Relaxed structures: Al2InGa3N3P3

One point defect at a time was put into Al2InGa3N3P3: P vacancy (next to 1 Al and 3 Ga); Ga-on-Al antisite. The perfect cell has 36 atoms. Its lattice was held, and the atoms relaxed.

Al2InGa3N3P3 (P31m), relaxed in r2SCAN (VASP):
{"group": "P31m", "cell": {"a": 6.123, "c": 5.872}, "sites": [["Al", "2b", "1/3", "2/3", 0.5464], ["Ga", "3c", 0, 0.6516, 0.9612], ["In", "1a", 0, 0, 0.5252], ["N", "3c", 0, 0.6267, 0.6261], ["P", "1a", 0, 0, 0.0895], ["P", "2b", "1/3", "2/3", 0.1404]]}

Al2InGa3N3P3 (P31m), relaxed in PBEsol (VASP):
{"group": "P31m", "cell": {"a": 6.104, "c": 5.884}, "sites": [["Al", "2b", "1/3", "2/3", 0.547], ["Ga", "3c", 0, 0.652, 0.9601], ["In", "1a", 0, 0, 0.5243], ["N", "3c", 0, 0.6294, 0.6261], ["P", "1a", 0, 0, 0.0912], ["P", "2b", "1/3", "2/3", 0.1409]]}

Al2InGa3N3P3 (P31m), relaxed in LDA (CP2K):
{"group": "P31m", "cell": {"a": 6.064, "c": 5.855}, "sites": [["Al", "2b", "1/3", "2/3", 0.5462], ["Ga", "3c", 0, 0.6521, 0.9604], ["In", "1a", 0, 0, 0.5244], ["N", "3c", 0, 0.6291, 0.626], ["P", "1a", 0, 0, 0.0915], ["P", "2b", "1/3", "2/3", 0.1413]]}

A neutral P vacancy (next to 1 Al and 3 Ga) in Al2InGa3N3P3 (P31m), 36-atom cell, relaxed in r2SCAN (VASP):
{"group": "R3", "cell": {"a": 10.605, "c": 17.617}, "sites": [["Al", "3a", 0, 0, 0.1289], ["Al", "3a", 0, 0, 0.4893], ["Al", "3a", 0, 0, 0.8182], ["Al", "9b", 0.0022, 0.3337, 0.151], ["Ga", "9b", 0.184, 0.0848, 0.3484], ["Ga", "9b", 0.213, 0.4452, 0.6773], ["Ga", "9b", 0.2166, 0.4488, 0.3481], ["In", "9b", 0.0027, 0.6674, 0.1572], ["N", "9b", 0.2033, 0.0786, 0.4596], ["N", "9b", 0.2053, 0.4587, 0.4595], ["N", "9b", 0.2054, 0.0784, 0.1233], ["P", "3a", 0, 0, 0.6232], ["P", "3a", 0, 0, 0.9544], ["P", "9b", 0.0001, 0.3204, 0.2873], ["P", "9b", 0.0095, 0.6673, 0.9716]]}

A neutral P vacancy (next to 1 Al and 3 Ga) in Al2InGa3N3P3 (P31m), 36-atom cell, relaxed in PBEsol (VASP):
{"group": "R3", "cell": {"a": 10.572, "c": 17.651}, "sites": [["Al", "3a", 0, 0, 0.1295], ["Al", "3a", 0, 0, 0.4894], ["Al", "3a", 0, 0, 0.818], ["Al", "9b", 0.0023, 0.334, 0.1508], ["Ga", "9b", 0.1825, 0.0845, 0.3484], ["Ga", "9b", 0.2129, 0.4449, 0.6777], ["Ga", "9b", 0.2169, 0.4484, 0.3485], ["In", "9b", 0.0027, 0.6677, 0.1572], ["N", "9b", 0.2044, 0.081, 0.4595], ["N", "9b", 0.2069, 0.4574, 0.4595], ["N", "9b", 0.2072, 0.0814, 0.1235], ["P", "3a", 0, 0, 0.6233], ["P", "3a", 0, 0, 0.9544], ["P", "9b", 0, 0.3198, 0.2872], ["P", "9b", 0.0101, 0.6678, 0.9707]]}

A neutral P vacancy (next to 1 Al and 3 Ga) in Al2InGa3N3P3 (P31m), 36-atom cell, relaxed in LDA (CP2K):
{"group": "R3", "cell": {"a": 10.503, "c": 17.564}, "sites": [["Al", "3a", 0, 0, 0.1307], ["Al", "3a", 0, 0, 0.4895], ["Al", "3a", 0, 0, 0.8183], ["Al", "9b", 0.0025, 0.3341, 0.1511], ["Ga", "9b", 0.1815, 0.084, 0.348], ["Ga", "9b", 0.2131, 0.4453, 0.6776], ["Ga", "9b", 0.2169, 0.4485, 0.3482], ["In", "9b", 0.0027, 0.6676, 0.1575], ["N", "9b", 0.2042, 0.0809, 0.4593], ["N", "9b", 0.2067, 0.4575, 0.4595], ["N", "9b", 0.2068, 0.081, 0.1237], ["P", "3a", 0, 0, 0.623], ["P", "3a", 0, 0, 0.954], ["P", "9b", 0.0101, 0.6679, 0.9707], ["P", "9b", 0.0135, 0.3468, 0.9538]]}

A neutral Ga-on-Al antisite in Al2InGa3N3P3 (P31m), 36-atom cell, relaxed in r2SCAN (VASP):
{"group": "R3", "cell": {"a": 10.605, "c": 17.617}, "sites": [["Al", "3a", 0, 0, 0.4842], ["Al", "3a", 0, 0, 0.8181], ["Al", "9b", 0.0016, 0.3336, 0.4846], ["Ga", "3a", 0, 0, 0.1552], ["Ga", "9b", 0.2162, 0.4476, 0.0129], ["Ga", "9b", 0.2171, 0.1012, 0.6795], ["Ga", "9b", 0.2175, 0.1017, 0.0127], ["In", "9b", 0.0007, 0.6668, 0.4915], ["N", "9b", 0.2068, 0.4512, 0.7908], ["N", "9b", 0.2089, 0.4575, 0.1245], ["N", "9b", 0.209, 0.0856, 0.7912], ["P", "3a", 0, 0, 0.2886], ["P", "3a", 0, 0, 0.6196], ["P", "3a", 0, 0, 0.9535], ["P", "9b", 0.0003, 0.333, 0.6197], ["P", "9b", 0.0004, 0.6669, 0.3029]]}

A neutral Ga-on-Al antisite in Al2InGa3N3P3 (P31m), 36-atom cell, relaxed in PBEsol (VASP):
{"group": "R3", "cell": {"a": 10.572, "c": 17.651}, "sites": [["Al", "3a", 0, 0, 0.4839], ["Al", "3a", 0, 0, 0.8177], ["Al", "9b", 0.0013, 0.3335, 0.4843], ["Ga", "3a", 0, 0, 0.155], ["Ga", "9b", 0.2164, 0.4475, 0.0134], ["Ga", "9b", 0.2171, 0.1013, 0.6799], ["Ga", "9b", 0.2174, 0.1017, 0.0132], ["In", "9b", 0.0008, 0.667, 0.4917], ["N", "9b", 0.2081, 0.4517, 0.7908], ["N", "9b", 0.2096, 0.4568, 0.1245], ["N", "9b", 0.2096, 0.0865, 0.7911], ["P", "3a", 0, 0, 0.2884], ["P", "3a", 0, 0, 0.6194], ["P", "3a", 0, 0, 0.9531], ["P", "9b", 0.0003, 0.3331, 0.6195], ["P", "9b", 0.0004, 0.6668, 0.3025]]}

A neutral Ga-on-Al antisite in Al2InGa3N3P3 (P31m), 36-atom cell, relaxed in LDA (CP2K):
{"group": "R3", "cell": {"a": 10.503, "c": 17.564}, "sites": [["Al", "3a", 0, 0, 0.4842], ["Al", "3a", 0, 0, 0.8181], ["Al", "9b", 0.0013, 0.3336, 0.4846], ["Ga", "3a", 0, 0, 0.1554], ["Ga", "9b", 0.2164, 0.4474, 0.0132], ["Ga", "9b", 0.2171, 0.1013, 0.6798], ["Ga", "9b", 0.2175, 0.1019, 0.013], ["In", "9b", 0.0008, 0.6671, 0.4916], ["N", "9b", 0.2078, 0.4513, 0.7908], ["N", "9b", 0.2095, 0.4568, 0.1246], ["N", "9b", 0.2096, 0.0865, 0.7912], ["P", "3a", 0, 0, 0.2885], ["P", "3a", 0, 0, 0.6193], ["P", "3a", 0, 0, 0.9531], ["P", "9b", 0.0002, 0.333, 0.6194], ["P", "9b", 0.0004, 0.6668, 0.3023]]}
